Relaxed structures: Ga2AlSb3

Hydrostatic pressure was applied to Ga2AlSb3. The atoms and the lattice relaxed at each pressure.

Ga2AlSb3 (Imm2), at 1.5 GPa, relaxed in PBE (VASP):
{"group": "Imm2", "cell": {"a": 4.369, "b": 13.064, "c": 6.138}, "sites": [["Al", "2b", 0, 0.5, 0.0007], ["Ga", "4d", 0, 0.1669, 0.0002], ["Sb", "2a", 0, 0, 0.7506], ["Sb", "4d", 0, 0.333, 0.7492]]}

Ga2AlSb3 (Imm2), at 3 GPa, relaxed in PBE (VASP):
{"group": "Imm2", "cell": {"a": 4.331, "b": 12.949, "c": 6.084}, "sites": [["Al", "2b", 0, 0.5, 0.0007], ["Ga", "4d", 0, 0.1669, 0.0002], ["Sb", "2a", 0, 0, 0.7508], ["Sb", "4d", 0, 0.333, 0.7491]]}

Ga2AlSb3 (Imm2), at 4.5 GPa, relaxed in PBE (VASP):
{"group": "Imm2", "cell": {"a": 4.297, "b": 12.848, "c": 6.035}, "sites": [["Al", "2b", 0, 0.5, 0.0007], ["Ga", "4d", 0, 0.1669, 0.0002], ["Sb", "2a", 0, 0, 0.7509], ["Sb", "4d", 0, 0.333, 0.749]]}

Ga2AlSb3 (Imm2), at 6 GPa, relaxed in PBE (VASP):
{"group": "Imm2", "cell": {"a": 4.267, "b": 12.756, "c": 5.992}, "sites": [["Al", "2b", 0, 0.5, 0.0007], ["Ga", "4d", 0, 0.167, 0.0002], ["Sb", "2a", 0, 0, 0.751], ["Sb", "4d", 0, 0.3329, 0.7489]]}
